Monoclinic Ga3Al3P2As4 from first principles

The starting structure is that of AlAs (F-43m), with 1/3 of the As replaced by P and 1/2 of the Al replaced by Ga in one ordered arrangement.

How was it computed?
Structure relaxed by r2SCAN in our DFT code. Relaxed separately: PBEsol (our DFT code) and the machine-learned potential PET-OMat-S+D3(BJ).

Computing times, on virtual CPUs of a shared AMD EPYC server
Method | k-points | One run
r2SCAN (our DFT code) | 5×6×2 | 92 s on 1 CPU
r2SCAN (VASP) | 5×6×2 | not given
PBEsol (our DFT code) | 5×6×2 | 48 s on 1 CPU
SCAN (GPAW) | 5×6×2 | not given
HSE06 (our DFT code) | 2×3×1 | 56 s on 1 CPU
HSE06 (VASP) | 2×3×1 | not given
PET-OMat-S+D3(BJ) | n/a | under 1 s on 1 CPU
One run is the wall time to compute the 12-atom cell from scratch, at fixed geometry with those k-points, plus any analysis of its bands, orbitals and charges, which differs between methods. Semilocal runs correct the energies, forces and stresses of HSE06 (our DFT code) and HSE06 (VASP) for a coarse k-mesh, and a single run's time leaves them out.

The formation energy's elemental references include orthorhombic P. The hardness isn't simulated, but is estimated as 0.151 times the shear modulus, by Teter's empirical rule. In tests on known covalent crystals, that was typically within 20% of the measured hardness, and at times 50% off. It leaves out the hardening of real samples by alloying, dopants and other defects.

Where are the atoms?
Monoclinic, Pm (No. 6), with a = 5.595 Å, b = 3.963 Å, c = 11.892 Å, β = 90.0°
Al 1b (0.511, 1/2, 0.1652), 1a (0.995, 0, 0.3280), 1b (0.496, 1/2, 0.5003)
P 1a (0.750, 0, 0.1640), 1a (0.749, 0, 0.8356)
Ga 1a (0.994, 0, 0.9990), 1a (0.994, 0, 0.6730), 1b (0.510, 1/2, 0.8345)
As 1b (0.250, 1/2, 0.3303), 1a (0.750, 0, 0.5004), 1b (0.249, 1/2, 0.6697), 1b (0.251, 1/2, 0.0000)

What does the calculation predict?
Method | Formation energy (eV/atom) | Bulk modulus (GPa) | Vickers hardness estimate (GPa) | Shear modulus (GPa)
r2SCAN | −0.565 | n/a | n/a | n/a
PBEsol | −0.405 | 76 | 6.6 | 44
PET-OMat-S+D3(BJ) | −0.389 | 74 | 6.4 | 42

What is known of its stability?
At 0 K, PBEsol finds no imaginary vibration at the zone centre.